Relaxed structures: MnFe2Ni3

In MnFe2Ni3, every Ni atom was replaced by Co or Pd. Each began in the structure of MnFe2Ni3, and the atoms and the lattice relaxed within its symmetry.

MnFe2Pd3 (Pmmm), held on the lattice of MnFe2Ni3, spin-polarized, relaxed in PBEsol (GPAW):
{"group": "Pmmm", "cell": {"a": 2.456, "b": 3.554, "c": 7.39}, "sites": [["Fe", "2q", 0, 0, 0.1671], ["Mn", "1c", 0, 0, 0.5], ["Pd", "1f", 0.5, 0.5, 0], ["Pd", "2t", 0.5, 0.5, 0.3339]]}
